Relaxed structures: Co2NiGa3

Biaxial strain was applied to Co2NiGa3 in the (001) plane. Positive strain is tensile. The atoms and the rest of the lattice relaxed, so that the only stress is the imposed one.

Co2NiGa3 (P4/mmm), relaxed in PBEsol (GPAW):
{"group": "P4/mmm", "cell": {"a": 2.801, "c": 8.989}, "sites": [["Co", "2g", 0, 0, 0.3355], ["Ga", "1d", 0.5, 0.5, 0.5], ["Ga", "2h", 0.5, 0.5, 0.1697], ["Ni", "1a", 0, 0, 0]]}

Co2NiGa3 (P4/mmm), relaxed in OFR2 (VASP):
{"group": "P4/mmm", "cell": {"a": 2.759, "c": 9.077}, "sites": [["Co", "2g", 0, 0, 0.336], ["Ga", "1d", 0.5, 0.5, 0.5], ["Ga", "2h", 0.5, 0.5, 0.1707], ["Ni", "1a", 0, 0, 0]]}

Co2NiGa3 (P4/mmm), -0.5% biaxial strain in the (001) plane, relaxed in r2SCAN (VASP):
{"group": "P4/mmm", "cell": {"a": 2.763, "c": 9.148}, "sites": [["Co", "2g", 0, 0, 0.3363], ["Ga", "1d", 0.5, 0.5, 0.5], ["Ga", "2h", 0.5, 0.5, 0.1711], ["Ni", "1a", 0, 0, 0]]}

Co2NiGa3 (P4/mmm), -0.5% biaxial strain in the (001) plane, relaxed in PBEsol (GPAW):
{"group": "P4/mmm", "cell": {"a": 2.787, "c": 9.068}, "sites": [["Co", "2g", 0, 0, 0.3356], ["Ga", "1d", 0.5, 0.5, 0.5], ["Ga", "2h", 0.5, 0.5, 0.1701], ["Ni", "1a", 0, 0, 0]]}

Co2NiGa3 (P4/mmm), -0.5% biaxial strain in the (001) plane, relaxed in OFR2 (VASP):
{"group": "P4/mmm", "cell": {"a": 2.745, "c": 9.158}, "sites": [["Co", "2g", 0, 0, 0.336], ["Ga", "1d", 0.5, 0.5, 0.5], ["Ga", "2h", 0.5, 0.5, 0.1711], ["Ni", "1a", 0, 0, 0]]}

Co2NiGa3 (P4/mmm), -1% biaxial strain in the (001) plane, relaxed in r2SCAN (VASP):
{"group": "P4/mmm", "cell": {"a": 2.749, "c": 9.229}, "sites": [["Co", "2g", 0, 0, 0.3363], ["Ga", "1d", 0.5, 0.5, 0.5], ["Ga", "2h", 0.5, 0.5, 0.1716], ["Ni", "1a", 0, 0, 0]]}

Co2NiGa3 (P4/mmm), -1% biaxial strain in the (001) plane, relaxed in PBEsol (GPAW):
{"group": "P4/mmm", "cell": {"a": 2.773, "c": 9.15}, "sites": [["Co", "2g", 0, 0, 0.3356], ["Ga", "1d", 0.5, 0.5, 0.5], ["Ga", "2h", 0.5, 0.5, 0.1704], ["Ni", "1a", 0, 0, 0]]}

Co2NiGa3 (P4/mmm), -1% biaxial strain in the (001) plane, relaxed in OFR2 (VASP):
{"group": "P4/mmm", "cell": {"a": 2.731, "c": 9.241}, "sites": [["Co", "2g", 0, 0, 0.336], ["Ga", "1d", 0.5, 0.5, 0.5], ["Ga", "2h", 0.5, 0.5, 0.1715], ["Ni", "1a", 0, 0, 0]]}

Co2NiGa3 (P4/mmm), -1.5% biaxial strain in the (001) plane, relaxed in r2SCAN (VASP):
{"group": "P4/mmm", "cell": {"a": 2.736, "c": 9.309}, "sites": [["Co", "2g", 0, 0, 0.3362], ["Ga", "1d", 0.5, 0.5, 0.5], ["Ga", "2h", 0.5, 0.5, 0.172], ["Ni", "1a", 0, 0, 0]]}

Co2NiGa3 (P4/mmm), -1.5% biaxial strain in the (001) plane, relaxed in PBEsol (GPAW):
{"group": "P4/mmm", "cell": {"a": 2.759, "c": 9.235}, "sites": [["Co", "2g", 0, 0, 0.3355], ["Ga", "1d", 0.5, 0.5, 0.5], ["Ga", "2h", 0.5, 0.5, 0.1708], ["Ni", "1a", 0, 0, 0]]}

Co2NiGa3 (P4/mmm), -1.5% biaxial strain in the (001) plane, relaxed in OFR2 (VASP):
{"group": "P4/mmm", "cell": {"a": 2.718, "c": 9.32}, "sites": [["Co", "2g", 0, 0, 0.3359], ["Ga", "1d", 0.5, 0.5, 0.5], ["Ga", "2h", 0.5, 0.5, 0.1719], ["Ni", "1a", 0, 0, 0]]}

Co2NiGa3 (P4/mmm), -1.5% biaxial strain in the (001) plane, other dimensions held, relaxed in r2SCAN (VASP):
{"group": "P4/mmm", "cell": {"a": 2.736, "c": 9.069}, "sites": [["Co", "2g", 0, 0, 0.3361], ["Ga", "1d", 0.5, 0.5, 0.5], ["Ga", "2h", 0.5, 0.5, 0.1709], ["Ni", "1a", 0, 0, 0]]}

Co2NiGa3 (P4/mmm), -1.5% biaxial strain in the (001) plane, other dimensions held, relaxed in PBEsol (GPAW):
{"group": "P4/mmm", "cell": {"a": 2.759, "c": 8.989}, "sites": [["Co", "2g", 0, 0, 0.3354], ["Ga", "1d", 0.5, 0.5, 0.5], ["Ga", "2h", 0.5, 0.5, 0.1698], ["Ni", "1a", 0, 0, 0]]}

Co2NiGa3 (P4/mmm), -1.5% biaxial strain in the (001) plane, other dimensions held, relaxed in OFR2 (VASP):
{"group": "P4/mmm", "cell": {"a": 2.718, "c": 9.076}, "sites": [["Co", "2g", 0, 0, 0.3359], ["Ga", "1d", 0.5, 0.5, 0.5], ["Ga", "2h", 0.5, 0.5, 0.1709], ["Ni", "1a", 0, 0, 0]]}
